Relaxed structures: V2MoRu

One point defect at a time was put into V2MoRu: V vacancy; V-on-Ru antisite. The perfect cell has 32 atoms. Its lattice was held, and the atoms relaxed.

A neutral V vacancy in V2MoRu (P4/mmm), 32-atom cell, relaxed in r2SCAN:
{"group": "Immm", "cell": {"a": 8.549, "b": 8.549, "c": 12.057}, "sites": [["Mo", "8m", 0.2476, 0, 0.1243], ["Mo", "8m", 0.2496, 0, 0.3747], ["Ru", "8l", 0, 0.2496, 0.3763], ["Ru", "8l", 0, 0.2509, 0.1262], ["V", "2b", 0, 0.5, 0.5], ["V", "2c", 0, 0, 0.5], ["V", "2d", 0, 0.5, 0], ["V", "4i", 0, 0, 0.2464], ["V", "4j", 0, 0.5, 0.249], ["V", "8k", 0.25, 0.25, 0.25], ["V", "8n", 0.2441, 0.2494, 0]]}

A neutral V vacancy in V2MoRu (P4/mmm), 32-atom cell, relaxed in PBEsol:
{"group": "Immm", "cell": {"a": 8.497, "b": 8.497, "c": 11.98}, "sites": [["Mo", "8m", 0.2472, 0, 0.1241], ["Mo", "8m", 0.2496, 0, 0.3747], ["Ru", "8l", 0, 0.2496, 0.3762], ["Ru", "8l", 0, 0.2502, 0.1257], ["V", "2b", 0, 0.5, 0.5], ["V", "2c", 0, 0, 0.5], ["V", "2d", 0, 0.5, 0], ["V", "4i", 0, 0, 0.2466], ["V", "4j", 0, 0.5, 0.2489], ["V", "8k", 0.25, 0.25, 0.25], ["V", "8n", 0.2444, 0.2493, 0]]}

A neutral V vacancy in V2MoRu (P4/mmm), 32-atom cell, relaxed in r2SCAN+SOC:
{"group": "Immm", "cell": {"a": 8.55, "b": 8.55, "c": 12.056}, "sites": [["Mo", "8m", 0.2475, 0, 0.1243], ["Mo", "8m", 0.2495, 0, 0.3747], ["Ru", "8l", 0, 0.2496, 0.3762], ["Ru", "8l", 0, 0.251, 0.1262], ["V", "2b", 0, 0.5, 0.5], ["V", "2c", 0, 0, 0.5], ["V", "2d", 0, 0.5, 0], ["V", "4i", 0, 0, 0.2465], ["V", "4j", 0, 0.5, 0.249], ["V", "8k", 0.25, 0.25, 0.25], ["V", "8n", 0.2441, 0.2494, 0]]}

A neutral V-on-Ru antisite in V2MoRu (P4/mmm), 32-atom cell, relaxed in r2SCAN:
{"group": "I4/mmm", "cell": {"a": 8.549, "c": 12.057}, "sites": [["Mo", "8f", 0.25, 0.25, 0.25], ["Mo", "8h", 0.2498, 0.2498, 0], ["Ru", "2a", 0, 0, 0], ["Ru", "4c", 0, 0.5, 0], ["Ru", "4d", 0, 0.5, 0.25], ["Ru", "4e", 0, 0, 0.2493], ["V", "2b", 0, 0, 0.5], ["V", "16n", 0, 0.2487, 0.3754], ["V", "16n", 0, 0.2498, 0.1252]]}

A neutral V-on-Ru antisite in V2MoRu (P4/mmm), 32-atom cell, relaxed in PBEsol:
{"group": "I4/mmm", "cell": {"a": 8.497, "c": 11.98}, "sites": [["Mo", "8f", 0.25, 0.25, 0.25], ["Mo", "8h", 0.2497, 0.2497, 0], ["Ru", "2a", 0, 0, 0], ["Ru", "4c", 0, 0.5, 0], ["Ru", "4d", 0, 0.5, 0.25], ["Ru", "4e", 0, 0, 0.2493], ["V", "2b", 0, 0, 0.5], ["V", "16n", 0, 0.2483, 0.3755], ["V", "16n", 0, 0.2498, 0.1252]]}

A neutral V-on-Ru antisite in V2MoRu (P4/mmm), 32-atom cell, relaxed in r2SCAN+SOC:
{"group": "I4/mmm", "cell": {"a": 8.55, "c": 12.056}, "sites": [["Mo", "8f", 0.25, 0.25, 0.25], ["Mo", "8h", 0.2498, 0.2498, 0], ["Ru", "2a", 0, 0, 0], ["Ru", "4c", 0, 0.5, 0], ["Ru", "4d", 0, 0.5, 0.25], ["Ru", "4e", 0, 0, 0.2493], ["V", "2b", 0, 0, 0.5], ["V", "16n", 0, 0.2487, 0.3754], ["V", "16n", 0, 0.2499, 0.1252]]}
